Relaxed structures: InAl4AsPSb3

The P and As atoms of InAl4AsPSb3 were arranged in different patterns on the sites that they share. All patterns used one cell of 20 atoms with 4 of these sites, and the atoms and the lattice relaxed.

InAl4AsPSb3 (P1), relaxed in HSE06 (VASP):
20
Lattice="-6.9941 2.1196 0.005 -0.0001 8.4779 0.0001 -1.9009 -2.1196 -9.0624" pbc="T T T"
Al -8.713 4.239 -8.823
Al -8.713 8.478 -8.823
P -6.305 0 -8.584
P -6.305 4.239 -8.584
Al -5.638 2.12 -7.5
Al -5.638 6.359 -7.5
As -3.236 2.12 -6.835
As -3.236 6.359 -6.835
Al -2.688 0 -5.597
Al -2.688 4.239 -5.597
Sb -7.071 2.119 -5.273
Sb -7.071 6.358 -5.273
In -6.429 4.238 -3.625
In -6.429 8.477 -3.625
Sb -3.695 4.239 -3.124
Sb -3.695 8.478 -3.124
Al -3.246 2.12 -1.608
Al -3.246 6.359 -1.608
Sb -0.63 2.12 -1.113
Sb -0.63 6.359 -1.113

InAl4AsPSb3 (P1), relaxed in PBEsol (VASP):
20
Lattice="-6.9868 2.1202 0.0126 0.0013 8.4853 0 -1.8895 -2.1216 -9.0332" pbc="T T T"
Al -8.686 4.243 -8.784
Al -8.685 8.485 -8.784
P -6.287 0 -8.544
P -6.286 4.242 -8.544
Al -5.621 2.121 -7.48
Al -5.621 6.363 -7.48
As -3.226 2.121 -6.813
As -3.225 6.364 -6.813
Al -2.685 0 -5.581
Al -2.685 4.242 -5.581
Sb -7.058 2.119 -5.253
Sb -7.057 6.361 -5.253
In -6.42 4.24 -3.609
In -6.42 8.482 -3.609
Sb -3.687 4.242 -3.11
Sb -3.687 8.484 -3.11
Al -3.245 2.12 -1.596
Al -3.244 6.363 -1.596
Sb -0.627 2.123 -1.107
Sb -0.626 6.366 -1.107

InAl4AsPSb3 (P1), relaxed in r2SCAN (VASP):
20
Lattice="-7.0025 2.1227 0.0077 0.0009 8.4937 -0.0002 -1.9 -2.1234 -9.071" pbc="T T T"
Al -8.717 4.247 -8.827
Al -8.717 8.494 -8.827
P -6.308 0 -8.59
P -6.308 4.247 -8.59
Al -5.641 2.123 -7.507
Al -5.64 6.37 -7.507
As -3.239 2.123 -6.842
As -3.239 6.37 -6.842
Al -2.693 0 -5.605
Al -2.693 4.246 -5.605
Sb -7.08 2.123 -5.279
Sb -7.079 6.37 -5.279
In -6.435 4.246 -3.627
In -6.434 8.493 -3.627
Sb -3.695 4.246 -3.125
Sb -3.695 8.493 -3.125
Al -3.249 2.123 -1.606
Al -3.249 6.369 -1.606
Sb -0.628 2.124 -1.111
Sb -0.628 6.371 -1.111

InAl4AsPSb3 (P1), P1 order with 80% unlike pairs, relaxed in PBEsol (VASP):
20
Lattice="-6.9857 2.1203 0.0142 0.0012 8.4849 -0.0004 -1.887 -2.1211 -9.0328" pbc="T T T"
Al -8.674 8.496 -8.765
Al -8.79 4.232 -8.732
P -6.267 0.011 -8.536
As -6.296 4.232 -8.542
Al -5.588 6.409 -7.459
Al -5.553 2.076 -7.424
P -3.23 2.11 -6.801
As -3.199 6.373 -6.791
Al -2.67 0.059 -5.613
Al -2.692 4.181 -5.626
Sb -7.065 6.355 -5.258
Sb -7.046 2.126 -5.231
In -6.398 4.254 -3.597
In -6.455 8.469 -3.593
Sb -3.708 8.504 -3.157
Sb -3.661 4.222 -3.141
Al -3.224 6.376 -1.674
Al -3.25 2.108 -1.603
Sb -0.639 2.114 -1.108
Sb -0.633 6.374 -1.082

InAl4AsPSb3 (P1), P1 order with 80% unlike pairs, relaxed in r2SCAN (VASP):
20
Lattice="-7.0016 2.1227 0.0097 0.0008 8.4932 -0.0004 -1.8971 -2.123 -9.0705" pbc="T T T"
Al -8.816 4.238 -8.776
Al -8.707 8.503 -8.81
P -6.29 0.01 -8.581
As -6.315 4.237 -8.586
Al -5.573 2.08 -7.454
Al -5.611 6.414 -7.485
P -3.241 2.113 -6.832
As -3.216 6.379 -6.825
Al -2.679 0.056 -5.636
Al -2.701 4.189 -5.646
Sb -7.068 2.128 -5.259
Sb -7.087 6.364 -5.281
In -6.418 4.258 -3.614
In -6.462 8.48 -3.612
Sb -3.675 4.228 -3.154
Sb -3.71 8.511 -3.168
Al -3.228 6.38 -1.68
Al -3.255 2.112 -1.611
Sb -0.641 2.117 -1.11
Sb -0.632 6.378 -1.092

InAl4AsPSb3 (P1), P1 order with 80% unlike pairs, relaxed in MS1 (VASP):
20
Lattice="-7.0183 2.1266 0.0044 0.0003 8.5074 -0.0002 -1.9084 -2.1267 -9.0966" pbc="T T T"
Al -8.85 4.244 -8.813
Al -8.729 8.519 -8.847
P -6.308 0.009 -8.609
As -6.342 4.245 -8.613
Al -5.593 2.081 -7.475
Al -5.633 6.427 -7.501
P -3.253 2.116 -6.856
As -3.222 6.389 -6.848
Al -2.691 0.059 -5.651
Al -2.701 4.192 -5.661
Sb -7.089 2.13 -5.269
Sb -7.096 6.378 -5.274
In -6.426 4.253 -3.636
In -6.487 8.509 -3.619
Sb -3.692 4.231 -3.167
Sb -3.74 8.529 -3.182
Al -3.245 6.392 -1.694
Al -3.261 2.114 -1.619
Sb -0.637 2.118 -1.131
Sb -0.641 6.391 -1.101

InAl4AsPSb3 (P1), P1 order with 60% unlike pairs, relaxed in HSE06 (VASP):
20
Lattice="-6.993 2.119 0.0069 0.0006 8.4781 0.0001 -1.8984 -2.1197 -9.0618" pbc="T T T"
Al -8.772 4.239 -8.82
Al -8.743 8.478 -8.76
P -6.306 -0.011 -8.583
As -6.293 4.248 -8.57
Al -5.62 2.066 -7.474
Al -5.558 6.41 -7.452
As -3.233 2.11 -6.814
P -3.218 6.369 -6.828
Al -2.679 -0.049 -5.627
Al -2.689 4.289 -5.639
Sb -7.07 2.098 -5.262
Sb -7.066 6.378 -5.266
In -6.445 4.237 -3.63
In -6.423 8.478 -3.594
Sb -3.698 4.236 -3.161
Sb -3.686 8.481 -3.158
Al -3.225 6.36 -1.67
Al -3.252 2.117 -1.624
Sb -0.641 2.103 -1.107
Sb -0.636 6.376 -1.097

InAl4AsPSb3 (P1), P1 order with 60% unlike pairs, relaxed in PBEsol (VASP):
20
Lattice="-6.9854 2.1199 0.014 0.0019 8.4859 0 -1.8875 -2.1219 -9.0334" pbc="T T T"
Al -8.747 4.243 -8.783
Al -8.716 8.486 -8.718
P -6.289 -0.012 -8.546
As -6.274 4.252 -8.529
Al -5.602 2.064 -7.453
Al -5.537 6.419 -7.43
As -3.221 2.111 -6.788
P -3.207 6.375 -6.805
Al -2.675 -0.052 -5.614
Al -2.686 4.295 -5.627
Sb -7.057 2.096 -5.242
Sb -7.053 6.383 -5.246
In -6.437 4.238 -3.615
In -6.414 8.484 -3.575
Sb -3.691 4.238 -3.151
Sb -3.677 8.489 -3.147
Al -3.224 6.365 -1.66
Al -3.252 2.118 -1.615
Sb -0.638 2.105 -1.102
Sb -0.634 6.385 -1.089

InAl4AsPSb3 (P1), P1 order with 60% unlike pairs, relaxed in r2SCAN (VASP):
20
Lattice="-7.0012 2.1222 0.0094 0.0016 8.4939 -0.0002 -1.8976 -2.1236 -9.0708" pbc="T T T"
Al -8.776 4.247 -8.824
Al -8.746 8.493 -8.764
P -6.309 -0.01 -8.588
As -6.295 4.255 -8.577
Al -5.623 2.07 -7.481
Al -5.56 6.421 -7.459
As -3.235 2.113 -6.822
P -3.22 6.381 -6.836
Al -2.685 -0.049 -5.636
Al -2.694 4.296 -5.648
Sb -7.079 2.102 -5.268
Sb -7.074 6.388 -5.272
In -6.45 4.244 -3.631
In -6.429 8.493 -3.597
Sb -3.698 4.243 -3.163
Sb -3.686 8.496 -3.16
Al -3.227 6.371 -1.668
Al -3.257 2.12 -1.622
Sb -0.639 2.108 -1.106
Sb -0.634 6.388 -1.096

InAl4AsPSb3 (P1), P1 order with 60% unlike pairs, relaxed in MS1 (VASP):
20
Lattice="-7.0186 2.1256 0.0042 0.0012 8.5062 0.0002 -1.9091 -2.127 -9.1008" pbc="T T T"
Al -8.8 4.253 -8.866
Al -8.776 8.505 -8.804
P -6.333 -0.011 -8.618
As -6.313 4.261 -8.609
Al -5.642 2.07 -7.501
Al -5.579 6.433 -7.481
P -3.23 6.391 -6.863
As -3.24 2.115 -6.849
Al -2.685 -0.053 -5.653
Al -2.705 4.305 -5.663
Sb -7.089 2.101 -5.269
Sb -7.093 6.403 -5.28
In -6.487 4.256 -3.646
In -6.438 8.5 -3.608
Sb -3.736 4.249 -3.18
Sb -3.703 8.509 -3.174
Al -3.235 6.378 -1.683
Al -3.272 2.127 -1.633
Sb -0.646 2.112 -1.119
Sb -0.634 6.396 -1.113
